Relaxed structures: SnC

One point defect at a time was put into SnC: Sn vacancy (site 3 of 5); Sn vacancy (site 5 of 5); Sn interstitial. The perfect cell has 30 atoms. Its lattice was held, and the atoms relaxed.

SnC (P3m1), relaxed in r2SCAN (VASP):
{"group": "P3m1", "cell": {"a": 3.569, "c": 14.587}, "sites": [["C", "1a", 0, 0, 0.0497], ["C", "1a", 0, 0, 0.4502], ["C", "1b", "1/3", "2/3", 0.65], ["C", "1c", "2/3", "1/3", 0.2499], ["C", "1c", "2/3", "1/3", 0.85], ["Sn", "1a", 0, 0, 0.2], ["Sn", "1a", 0, 0, 0.6001], ["Sn", "1b", "1/3", "2/3", 0.8001], ["Sn", "1c", "2/3", "1/3", 0.4001], ["Sn", "1c", "2/3", "1/3", 0]]}

A neutral Sn interstitial in SnC (P3m1), 30-atom cell, relaxed in r2SCAN (VASP):
31
Lattice="0 6.1822 0 -5.354 -3.0911 0 0 0 14.5872" pbc="T T T"
Sn -2.14 -0.896 0.048
Sn -5.225 -1.585 0.079
Sn -3.12 2.649 0.582
C -5.251 -0.978 2.245
C -1.698 -0.91 2.223
C -3.359 2.17 2.643
Sn -5.241 1.106 2.905
Sn -3.468 -1.905 3.111
Sn -1.612 1.078 3.101
C -5.294 1.069 5.099
C -3.499 -1.971 5.242
C -1.672 1.038 5.235
Sn -1.716 3.123 5.817
Sn -3.51 0.081 5.882
Sn -5.256 3.099 5.881
C -1.779 3.069 7.949
C -3.553 0.021 8.035
C -5.311 3.064 8.031
Sn -0.012 2.06 8.643
Sn -1.769 5.102 8.636
Sn -3.526 2.067 8.763
C -0.085 2.038 10.769
C -1.806 5.006 10.761
C -3.592 2.008 10.966
Sn -3.578 -0.166 11.4
Sn -0.125 -0.001 11.416
Sn -1.794 3.024 11.696
C -3.809 -0.538 13.459
C -0.605 -0.056 13.461
Sn -4.872 1.219 13.893
C -1.405 3.118 13.908

A neutral Sn interstitial in SnC (P3m1), 30-atom cell, relaxed in PBEsol (VASP):
31
Lattice="0 6.1607 0 -5.3354 -3.0804 0 0 0 14.5365" pbc="T T T"
Sn -5.218 -1.588 0.086
Sn -2.142 -0.878 0.057
Sn -3.102 2.628 0.579
C -5.233 -0.978 2.233
C -1.694 -0.91 2.214
C -3.348 2.161 2.637
Sn -5.224 1.1 2.884
Sn -3.457 -1.897 3.102
Sn -1.604 1.07 3.093
C -5.274 1.066 5.074
C -3.487 -1.962 5.226
C -1.664 1.034 5.22
Sn -1.707 3.114 5.792
Sn -3.498 0.085 5.862
Sn -5.234 3.087 5.862
C -1.772 3.059 7.918
C -3.539 0.024 8.01
C -5.289 3.054 8.007
Sn -0.011 2.055 8.611
Sn -1.761 5.086 8.603
Sn -3.51 2.062 8.737
C -0.083 2.037 10.733
C -1.795 4.988 10.724
C -3.574 2.003 10.933
Sn -3.561 -0.161 11.358
Sn -0.118 0.002 11.37
Sn -1.785 3.017 11.663
C -3.805 -0.552 13.411
C -0.611 -0.058 13.409
Sn -4.863 1.21 13.843
C -1.406 3.107 13.86
